Relaxed structures: PbTiO3

Biaxial strain was applied to PbTiO3 in the (001) plane. Positive strain is tensile. The atoms and the rest of the lattice relaxed, so that the only stress is the imposed one.

PbTiO3 (P4mm), relaxed in PW91+SOC (VASP) (doubtful: it relaxed to a cell whose proportions differ from the given one's by over 8%):
{"group": "P4mm", "cell": {"a": 3.839, "c": 4.751}, "sites": [["O", "1b", 0.5, 0.5, 0.9649], ["O", "2c", 0, 0.5, 0.4866], ["Pb", "1a", 0, 0, 0.1546], ["Ti", "1b", 0.5, 0.5, 0.5973]]}

PbTiO3 (P4mm), relaxed in optB88-vdW (SIESTA):
{"group": "P4mm", "cell": {"a": 3.93, "c": 4.178}, "sites": [["O", "1b", 0.5, 0.5, 0.0068], ["O", "2c", 0, 0.5, 0.5048], ["Pb", "1a", 0, 0, 0.0984], ["Ti", "1b", 0.5, 0.5, 0.5754]]}

PbTiO3 (P4mm), +0.8% biaxial strain in the (001) plane, relaxed in PBEsol (Quantum ESPRESSO) (doubtful):
{"group": "P4mm", "cell": {"a": 3.892, "c": 4.16}, "sites": [["O", "1b", 0.5, 0.5, 0.0026], ["O", "2c", 0, 0.5, 0.4967], ["Pb", "1a", 0, 0, 0.1174], ["Ti", "1b", 0.5, 0.5, 0.5769]]}

PbTiO3 (P4mm), +0.8% biaxial strain in the (001) plane, relaxed in PW91+SOC (VASP) (doubtful: it relaxed to a cell whose proportions differ from the given one's by over 8%):
{"group": "P4mm", "cell": {"a": 3.87, "c": 4.666}, "sites": [["O", "1b", 0.5, 0.5, 0.9685], ["O", "2c", 0, 0.5, 0.4875], ["Pb", "1a", 0, 0, 0.1522], ["Ti", "1b", 0.5, 0.5, 0.5945]]}

PbTiO3 (P4mm), +0.8% biaxial strain in the (001) plane, relaxed in optB88-vdW (SIESTA):
{"group": "P4mm", "cell": {"a": 3.961, "c": 4.102}, "sites": [["O", "1b", 0.5, 0.5, 0.0117], ["O", "2c", 0, 0.5, 0.5081], ["Pb", "1a", 0, 0, 0.0921], ["Ti", "1b", 0.5, 0.5, 0.5701]]}

PbTiO3 (P4mm), +1.6% biaxial strain in the (001) plane, relaxed in PW91+SOC (VASP) (doubtful: it relaxed to a cell whose proportions differ from the given one's by over 8%):
{"group": "P4mm", "cell": {"a": 3.901, "c": 4.571}, "sites": [["O", "1b", 0.5, 0.5, 0.973], ["O", "2c", 0, 0.5, 0.4885], ["Pb", "1a", 0, 0, 0.1488], ["Ti", "1b", 0.5, 0.5, 0.5913]]}

PbTiO3 (P4mm), +1.6% biaxial strain in the (001) plane, relaxed in optB88-vdW (SIESTA):
{"group": "P4mm", "cell": {"a": 3.993, "c": 4.042}, "sites": [["O", "1b", 0.5, 0.5, 0.0155], ["O", "2c", 0, 0.5, 0.5109], ["Pb", "1a", 0, 0, 0.0873], ["Ti", "1b", 0.5, 0.5, 0.5657]]}

PbTiO3 (P4mm), +2.4% biaxial strain in the (001) plane, relaxed in PW91+SOC (VASP) (doubtful: it relaxed to a cell whose proportions differ from the given one's by over 8%):
{"group": "P4mm", "cell": {"a": 3.932, "c": 4.463}, "sites": [["O", "1b", 0.5, 0.5, 0.9787], ["O", "2c", 0, 0.5, 0.49], ["Pb", "1a", 0, 0, 0.1441], ["Ti", "1b", 0.5, 0.5, 0.5874]]}

PbTiO3 (P4mm), +2.4% biaxial strain in the (001) plane, relaxed in optB88-vdW (SIESTA):
{"group": "P4mm", "cell": {"a": 4.024, "c": 4.002}, "sites": [["O", "1b", 0.5, 0.5, 0.0175], ["O", "2c", 0, 0.5, 0.5121], ["Pb", "1a", 0, 0, 0.0856], ["Ti", "1b", 0.5, 0.5, 0.5628]]}

PbTiO3 (P4mm), +2.4% biaxial strain in the (001) plane, other dimensions held, relaxed in PBEsol (Quantum ESPRESSO) (doubtful):
{"group": "P4mm", "cell": {"a": 3.954, "c": 4.258}, "sites": [["O", "1b", 0.5, 0.5, 0.9899], ["O", "2c", 0, 0.5, 0.4924], ["Pb", "1a", 0, 0, 0.136], ["Ti", "1b", 0.5, 0.5, 0.5795]]}

PbTiO3 (P4mm), +2.4% biaxial strain in the (001) plane, other dimensions held, relaxed in PW91+SOC (VASP) (doubtful: it relaxed to a cell whose proportions differ from the given one's by over 8%):
{"group": "P4mm", "cell": {"a": 3.932, "c": 4.75}, "sites": [["O", "1b", 0.5, 0.5, 0.9578], ["O", "2c", 0, 0.5, 0.4863], ["Pb", "1a", 0, 0, 0.1663], ["Ti", "1b", 0.5, 0.5, 0.5935]]}

PbTiO3 (P4mm), +2.4% biaxial strain in the (001) plane, other dimensions held, relaxed in optB88-vdW (SIESTA):
{"group": "P4mm", "cell": {"a": 4.024, "c": 4.179}, "sites": [["O", "1b", 0.5, 0.5, 0.0008], ["O", "2c", 0, 0.5, 0.5017], ["Pb", "1a", 0, 0, 0.1119], ["Ti", "1b", 0.5, 0.5, 0.5741]]}
